Relaxed structures: RuPt7

In RuPt7, every Pt atom was replaced by Rh or Ir. Each began in the structure of RuPt7, and the atoms and the lattice relaxed within its symmetry.

RuPt7 (Fm-3m), relaxed in PBEsol (our DFT code):
{"group": "Fm-3m", "cell": {"a": 7.799}, "sites": [["Pt", "4b", 0, 0, 0.5], ["Pt", "24d", 0, 0.25, 0.25], ["Ru", "4a", 0, 0, 0]]}

RuPt7 (Fm-3m), relaxed in TM (VASP):
{"group": "Fm-3m", "cell": {"a": 7.806}, "sites": [["Pt", "4b", 0, 0, 0.5], ["Pt", "24d", 0, 0.25, 0.25], ["Ru", "4a", 0, 0, 0]]}

RuPt7 (Fm-3m), relaxed in revTPSS (VASP):
{"group": "Fm-3m", "cell": {"a": 7.796}, "sites": [["Pt", "4b", 0, 0, 0.5], ["Pt", "24d", 0, 0.25, 0.25], ["Ru", "4a", 0, 0, 0]]}

RuPt7 (Fm-3m), relaxed in HSE06 (our DFT code):
{"group": "Fm-3m", "cell": {"a": 7.812}, "sites": [["Pt", "4b", 0, 0, 0.5], ["Pt", "24d", 0, 0.25, 0.25], ["Ru", "4a", 0, 0, 0]]}

RuRh7 (Fm-3m), relaxed in revTPSS (VASP):
{"group": "Fm-3m", "cell": {"a": 7.558}, "sites": [["Rh", "4b", 0, 0, 0.5], ["Rh", "24d", 0, 0.25, 0.25], ["Ru", "4a", 0, 0, 0]]}

RuRh7 (Fm-3m), relaxed in HSE06 (our DFT code):
{"group": "Fm-3m", "cell": {"a": 7.549}, "sites": [["Rh", "4b", 0, 0, 0.5], ["Rh", "24d", 0, 0.25, 0.25], ["Ru", "4a", 0, 0, 0]]}

RuIr7 (Fm-3m), relaxed in TM (VASP):
{"group": "Fm-3m", "cell": {"a": 7.652}, "sites": [["Ir", "4b", 0, 0, 0.5], ["Ir", "24d", 0, 0.25, 0.25], ["Ru", "4a", 0, 0, 0]]}

RuIr7 (Fm-3m), relaxed in revTPSS (VASP):
{"group": "Fm-3m", "cell": {"a": 7.644}, "sites": [["Ir", "4b", 0, 0, 0.5], ["Ir", "24d", 0, 0.25, 0.25], ["Ru", "4a", 0, 0, 0]]}

RuRh7 (Fm-3m), held on the lattice of RuPt7, relaxed in r2SCAN (our DFT code):
{"group": "Fm-3m", "cell": {"a": 7.841}, "sites": [["Rh", "4b", 0, 0, 0.5], ["Rh", "24d", 0, 0.25, 0.25], ["Ru", "4a", 0, 0, 0]]}

RuRh7 (Fm-3m), held on the lattice of RuPt7, relaxed in PBEsol (our DFT code):
{"group": "Fm-3m", "cell": {"a": 7.799}, "sites": [["Rh", "4b", 0, 0, 0.5], ["Rh", "24d", 0, 0.25, 0.25], ["Ru", "4a", 0, 0, 0]]}

RuRh7 (Fm-3m), held on the lattice of RuPt7, relaxed in revTPSS (VASP):
{"group": "Fm-3m", "cell": {"a": 7.796}, "sites": [["Rh", "4b", 0, 0, 0.5], ["Rh", "24d", 0, 0.25, 0.25], ["Ru", "4a", 0, 0, 0]]}

RuRh7 (Fm-3m), held on the lattice of RuPt7, relaxed in HSE06 (our DFT code):
{"group": "Fm-3m", "cell": {"a": 7.812}, "sites": [["Rh", "4b", 0, 0, 0.5], ["Rh", "24d", 0, 0.25, 0.25], ["Ru", "4a", 0, 0, 0]]}
